Relaxed structures: NiZnS4

Films of NiZnS4 with (010) faces were cut to different thicknesses. Each has the bulk's composition, and bare surfaces. The in-plane lattice was held at the bulk's, and all atoms relaxed.

NiZnS4 (P21/c), relaxed in PBEsol (VASP):
{"group": "P2_1/c", "cell": {"a": 5.662, "b": 5.716, "c": 5.75, "beta": 90.22}, "sites": [["Ni", "2d", 0.5, 0, 0.5], ["S", "4e", 0.1224, 0.0926, 0.4037], ["S", "4e", 0.4133, 0.614, 0.3892], ["Zn", "2a", 0, 0, 0]]}

NiZnS4 (P21/c), relaxed in LDA (SIESTA):
{"group": "P2_1/c", "cell": {"a": 5.636, "b": 5.672, "c": 5.698, "beta": 90.22}, "sites": [["Ni", "2d", 0.5, 0, 0.5], ["S", "4e", 0.1242, 0.0942, 0.4021], ["S", "4e", 0.412, 0.6161, 0.3862], ["Zn", "2a", 0, 0, 0]]}

The (010) surface of NiZnS4 (P21/c), 5.7 Å film, relaxed in r2SCAN (VASP):
12
Lattice="5.8573 -0.0085 0 -0.0302 5.6923 0 0 0 17.1608" pbc="T T F"
S 0.753 2.305 6.487
S 4.973 4.931 6.483
Ni 4.528 2.851 7.262
Zn 1.266 0.06 7.38
S 3.842 0.679 7.475
S 2.134 3.379 7.613
S 5.063 3.375 9.548
S 0.913 0.683 9.686
Zn 4.195 0.056 9.781
Ni 1.599 2.855 9.899
S 3.682 2.301 10.674
S 2.045 4.936 10.677

The (010) surface of NiZnS4 (P21/c), 5.7 Å film, relaxed in PBEsol (VASP):
12
Lattice="5.7503 0.0001 0 -0.0214 5.6619 0 0 0 17.1608" pbc="T T F"
S 0.731 2.304 6.5
S 4.894 4.896 6.498
Ni 4.436 2.844 7.29
Zn 1.261 0.066 7.391
S 3.752 0.695 7.478
S 2.123 3.35 7.661
S 4.998 3.351 9.5
S 0.877 0.695 9.682
Zn 4.136 0.066 9.769
Ni 1.561 2.843 9.871
S 3.606 2.304 10.661
S 2.019 4.896 10.663

The (010) surface of NiZnS4 (P21/c), 5.7 Å film, relaxed in LDA (SIESTA):
12
Lattice="5.698 0 0 -0.0213 5.636 0 0 0 17.1608" pbc="T T F"
S 0.707 2.292 6.491
S 4.853 4.862 6.492
Ni 4.388 2.836 7.313
Zn 1.262 0.059 7.398
S 3.708 0.706 7.493
S 2.122 3.335 7.69
S 4.971 3.335 9.471
S 0.859 0.706 9.668
Zn 4.111 0.059 9.763
Ni 1.539 2.837 9.848
S 3.556 2.292 10.67
S 2.004 4.862 10.669

The (010) surface of NiZnS4 (P21/c), 8.6 Å film, relaxed in r2SCAN (VASP):
18
Lattice="5.8573 -0.0085 0 -0.0302 5.6923 0 0 0 20.0188" pbc="T T F"
S 0.755 2.267 6.46
S 4.941 4.889 6.454
Ni 4.507 2.803 7.222
Zn 1.308 0.002 7.25
S 3.835 0.614 7.495
S 2.096 3.299 7.657
S 5.032 3.337 9.399
S 0.886 0.689 9.51
Zn 4.393 -0.006 10.009
Ni 1.449 2.844 10.009
S 2.012 4.999 10.509
S 3.724 2.342 10.62
S 0.802 2.39 12.362
S 4.92 5.065 12.524
Ni 4.249 2.877 12.797
Zn 1.59 5.686 12.768
S 3.815 0.791 13.565
S 2.144 3.421 13.559

The (010) surface of NiZnS4 (P21/c), 8.6 Å film, relaxed in PBEsol (VASP):
18
Lattice="5.7503 0.0001 0 -0.0214 5.6619 0 0 0 20.0188" pbc="T T F"
S 0.723 2.261 6.504
S 4.858 4.848 6.482
Ni 4.403 2.788 7.273
Zn 1.268 5.661 7.273
S 3.744 0.62 7.517
S 2.087 3.267 7.719
S 4.962 3.328 9.392
S 0.861 0.7 9.512
Zn 4.313 0 10.009
Ni 1.427 2.831 10.009
S 1.993 4.962 10.507
S 3.642 2.335 10.627
S 0.767 2.395 12.3
S 4.86 5.042 12.502
Zn 1.585 0.001 12.746
Ni 4.201 2.874 12.746
S 3.746 0.814 13.536
S 2.131 3.401 13.514

The (010) surface of NiZnS4 (P21/c), 8.6 Å film, relaxed in LDA (SIESTA):
18
Lattice="5.698 0 0 -0.0213 5.636 0 0 0 20.0188" pbc="T T F"
S 0.699 2.239 6.509
S 4.817 4.809 6.494
Ni 4.354 2.77 7.308
Zn 1.269 5.616 7.297
S 3.707 0.62 7.562
S 2.088 3.247 7.749
S 4.933 3.32 9.383
S 0.845 0.708 9.509
Zn 4.273 0 10.009
Ni 1.414 2.818 10.009
S 1.983 4.928 10.51
S 3.593 2.316 10.636
S 0.74 2.389 12.27
S 4.818 5.016 12.456
Zn 1.559 0.02 12.722
Ni 4.172 2.866 12.711
S 3.708 0.827 13.525
S 2.129 3.397 13.51

The (010) surface of NiZnS4 (P21/c), 11.4 Å film, relaxed in r2SCAN (VASP):
24
Lattice="5.8573 -0.0085 0 -0.0302 5.6923 0 0 0 22.8769" pbc="T T F"
S 4.941 4.907 6.447
S 0.744 2.29 6.462
Zn 1.307 0.018 7.241
Ni 4.493 2.826 7.226
S 3.835 0.64 7.48
S 2.106 3.334 7.635
S 5.027 3.37 9.394
S 0.914 0.716 9.489
Zn 4.362 0.02 9.904
Ni 1.481 2.874 9.978
S 2.013 5.039 10.534
S 3.77 2.379 10.663
S 0.841 2.383 12.214
S 4.942 5.034 12.343
Ni 4.409 2.87 12.899
Zn 1.434 0.024 12.973
S 3.843 0.712 13.388
S 2.099 3.374 13.483
S 5.035 3.33 15.242
S 0.906 0.644 15.397
Zn 4.235 0.013 15.636
Ni 1.564 2.83 15.651
S 3.673 2.286 16.415
S 2.013 4.911 16.43

The (010) surface of NiZnS4 (P21/c), 11.4 Å film, relaxed in PBEsol (VASP):
24
Lattice="5.7503 0.0001 0 -0.0214 5.6619 0 0 0 22.8769" pbc="T T F"
S 0.717 2.287 6.523
S 4.863 4.866 6.493
Zn 1.292 0.022 7.279
Ni 4.398 2.813 7.302
S 3.747 0.647 7.516
S 2.099 3.309 7.713
S 4.963 3.36 9.411
S 0.889 0.729 9.509
Zn 4.286 0.032 9.921
Ni 1.462 2.865 9.997
S 1.992 5.007 10.554
S 3.688 2.373 10.693
S 0.813 2.373 12.184
S 4.867 5.007 12.323
Ni 4.337 2.865 12.88
Zn 1.41 0.032 12.956
S 3.764 0.729 13.368
S 2.088 3.36 13.466
S 4.975 3.309 15.164
S 0.872 0.647 15.361
Zn 4.167 0.022 15.598
Ni 1.522 2.813 15.575
S 3.592 2.287 16.354
S 1.988 4.866 16.384

The (010) surface of NiZnS4 (P21/c), 11.4 Å film, relaxed in LDA (SIESTA):
24
Lattice="5.698 0 0 -0.0213 5.636 0 0 0 22.8769" pbc="T T F"
S 0.693 2.27 6.542
S 4.824 4.831 6.512
Zn 1.292 0.005 7.313
Ni 4.35 2.801 7.347
S 3.707 0.653 7.561
S 2.099 3.292 7.76
S 4.933 3.355 9.414
S 0.869 0.74 9.518
Zn 4.249 0.038 9.94
Ni 1.45 2.858 10.007
S 1.979 4.979 10.575
S 3.635 2.356 10.711
S 0.786 2.356 12.166
S 4.828 4.979 12.302
Zn 1.4 0.038 12.937
Ni 4.299 2.858 12.87
S 3.718 0.74 13.359
S 2.084 3.355 13.462
S 4.948 3.292 15.117
S 0.858 0.653 15.316
Ni 1.501 2.801 15.53
Zn 4.141 0.005 15.564
S 3.542 2.27 16.335
S 1.975 4.831 16.365
